Relaxed structures: Li4Rh2HgSi

In Li4Rh2HgSi, one Si atom in 4 was replaced by Ga, Ge or In. All runs used one cell of 32 atoms, in which the atoms and the lattice relaxed.

Ga substituting for Si in Li4Rh2HgSi (R3m), 1 in 4, relaxed in LDA (VASP):
{"group": "R3m", "cell": {"a": 8.358, "c": 20.86}, "sites": [["Ga", "3a", 0, 0, 0.8753], ["Hg", "3a", 0, 0, 0.3773], ["Hg", "9b", 0.0085, 0.5042, 0.3774], ["Li", "3a", 0, 0, 0.1219], ["Li", "3a", 0, 0, 0.2494], ["Li", "3a", 0, 0, 0.6352], ["Li", "3a", 0, 0, 0.7582], ["Li", "9b", 0.0025, 0.5013, 0.2494], ["Li", "9b", 0.003, 0.5015, 0.7514], ["Li", "9b", 0.0032, 0.5016, 0.1227], ["Li", "9b", 0.0057, 0.5029, 0.6308], ["Rh", "3a", 0, 0, 0.5136], ["Rh", "3a", 0, 0, 0.9916], ["Rh", "9b", 0.0024, 0.5012, 0.9795], ["Rh", "9b", 0.173, 0.346, 0.8447], ["Si", "9b", 0, 0.5, 0.8698]]}

Ge substituting for Si in Li4Rh2HgSi (R3m), 1 in 4, relaxed in LDA (VASP):
{"group": "R3m", "cell": {"a": 8.351, "c": 20.871}, "sites": [["Ge", "3a", 0, 0, 0.8758], ["Hg", "3a", 0, 0, 0.3773], ["Hg", "9b", 0.0087, 0.5043, 0.3774], ["Li", "3a", 0, 0, 0.1233], ["Li", "3a", 0, 0, 0.2491], ["Li", "3a", 0, 0, 0.6356], ["Li", "3a", 0, 0, 0.7591], ["Li", "9b", 0.002, 0.501, 0.2492], ["Li", "9b", 0.0033, 0.5016, 0.7513], ["Li", "9b", 0.0039, 0.502, 0.1228], ["Li", "9b", 0.0051, 0.5026, 0.6309], ["Rh", "3a", 0, 0, 0.514], ["Rh", "3a", 0, 0, 0.9905], ["Rh", "9b", 0.0027, 0.5013, 0.9792], ["Rh", "9b", 0.1705, 0.341, 0.8449], ["Si", "9b", 0.0009, 0.5005, 0.8695]]}

In substituting for Si in Li4Rh2HgSi (R3m), 1 in 4, relaxed in LDA (VASP):
{"group": "R3m", "cell": {"a": 8.42, "c": 20.963}, "sites": [["Hg", "3a", 0, 0, 0.3773], ["Hg", "9b", 0.008, 0.504, 0.3775], ["In", "3a", 0, 0, 0.873], ["Li", "3a", 0, 0, 0.1193], ["Li", "3a", 0, 0, 0.2506], ["Li", "3a", 0, 0, 0.632], ["Li", "3a", 0, 0, 0.7504], ["Li", "9b", 0.0006, 0.5003, 0.1236], ["Li", "9b", 0.0014, 0.5007, 0.7522], ["Li", "9b", 0.0078, 0.5039, 0.6295], ["Li", "9b", 0.009, 0.5045, 0.2505], ["Rh", "3a", 0, 0, 0.512], ["Rh", "3a", 0, 0, 0.9974], ["Rh", "9b", 0.0022, 0.5011, 0.9814], ["Rh", "9b", 0.1813, 0.3626, 0.8431], ["Si", "9b", 0.1679, 0.3358, 0.2049]]}
